Triclinic Cs3KTl4O4 from first principles

This crystal was built from KTlO (C2/m) by replacing 75% of the K by Cs in an ordered pattern.

Method
Our DFT code relaxed the cell in r2SCAN, with our DFT code's soft PAW datasets, plane waves to 500 eV, Gaussian smearing of 0.02 eV. That geometry also served for PBEsol+D3(BJ) (VASP). A copy was also relaxed with PBEsol (our DFT code).

Computing times, on virtual CPUs of a shared Intel Xeon (Granite Rapids) server
Method | k-points | One run
r2SCAN (our DFT code) | 4×4×4 | 3.7 min on 2 CPUs
PBEsol (our DFT code) | 4×4×4 | 3.4 min on 1 CPU
PBEsol+D3(BJ) (VASP) | 4×4×4 | not given
One run is the wall time to compute the 12-atom cell from scratch, at fixed geometry with those k-points, plus any analysis of its bands, orbitals and charges, which differs between methods.

Spin-orbit coupling is left out of the properties listed below, though the crystal holds Tl.

Structure
data_Cs3KTl4O4
_symmetry_space_group_name_H-M 'P1'
_symmetry_Int_Tables_number 1
_cell_length_a 7.336
_cell_length_b 7.488
_cell_length_c 7.517
_cell_angle_alpha 60.14
_cell_angle_beta 68.91
_cell_angle_gamma 75.41
loop_
_atom_site_label
_atom_site_fract_x
_atom_site_fract_y
_atom_site_fract_z
O1 0.5095 0.7289 0.7893
O2 0.5056 0.2264 0.7927
O3 0.5056 0.7761 0.2061
O4 0.5036 0.2653 0.2058
Cs1 0.2404 0.6088 0.6596
Cs2 0.241 0.1108 0.6588
K1 0.7085 0.8944 0.3594
Cs3 0.7652 0.3904 0.3374
Tl1 0.3011 0.1016 0.1411
Tl2 0.3069 0.6044 0.1403
Tl3 0.7054 0.3941 0.855
Tl4 0.707 0.8989 0.8545

Stability
At 0 K, r2SCAN finds no imaginary vibration at the zone centre. Its r2SCAN energy of mixing from KTlO and CsTlO in the C2/m structure is +9 meV/atom.

Properties
Method | Band gap (eV) | Formation energy (eV/atom) | Volume per atom (Å³) | Mean static permittivity
r2SCAN | 1.73 | −1.082 | 27.73 | 10.4
PBEsol | 1.33 | −0.977 | 26.70 | 11.1
PBEsol+D3(BJ) | 1.30 | n/a | n/a | n/a

In r2SCAN the gap is indirect; the valence edge is mainly O p, Tl s and Tl p; the conduction edge is mainly Tl p and Cs s.